Relaxed structures: RbBiTe2

In RbBiTe2, every Bi atom was replaced by Ga or Tl. Each began in the structure of RbBiTe2, and the atoms and the lattice relaxed within its symmetry.

RbTlTe2 (P63/mmc), held on the lattice of RbBiTe2, relaxed in PBEsol:
{"group": "P6_3/mmc", "cell": {"a": 4.531, "c": 16.976}, "sites": [["Rb", "2c", "1/3", "2/3", 0.25], ["Te", "4f", "1/3", "2/3", 0.5982], ["Tl", "2a", 0, 0, 0]]}
